Relaxed structures: Fe2PCl

Sheets with different numbers of (001) layers were taken from layered Fe2PCl, stacked as in the bulk. Each sheet stands free in vacuum, and its atoms and in-plane lattice relaxed.

A sheet of Fe2PCl (P4mm), 1 layer, spin-polarized, relaxed in rev-vdW-DF2 (VASP):
4
Lattice="3.4227 0 0 0 3.4227 0 0 0 16.1782" pbc="T T F"
P 0 0 6.468
Fe 1.711 0 7.994
Fe 0 1.711 7.994
Cl 1.711 1.711 9.724

A sheet of Fe2PCl (P4mm), 2 layers, spin-polarized, relaxed in rev-vdW-DF2 (VASP):
8
Lattice="3.4299 0 0 0 3.4299 0 0 0 21.842" pbc="T T F"
P 0 0 6.482
Fe 1.715 0 7.99
Fe 0 1.715 7.99
Cl 1.715 1.715 9.667
P 0 0 12.156
Fe 1.715 0 13.671
Fe 0 1.715 13.671
Cl 1.715 1.715 15.387

A sheet of Fe2PCl (P4mm), 3 layers, spin-polarized, relaxed in rev-vdW-DF2 (VASP):
12
Lattice="3.4324 0 0 0 3.4324 0 0 0 27.5057" pbc="T T F"
P 0 0 6.464
Fe 1.716 0 7.972
Fe 0 1.716 7.972
Cl 1.716 1.716 9.656
P 0 0 12.154
Fe 1.716 0 13.66
Fe 0 1.716 13.66
Cl 1.716 1.716 15.339
P 0 0 17.842
Fe 1.716 0 19.356
Fe 0 1.716 19.356
Cl 1.716 1.716 21.074
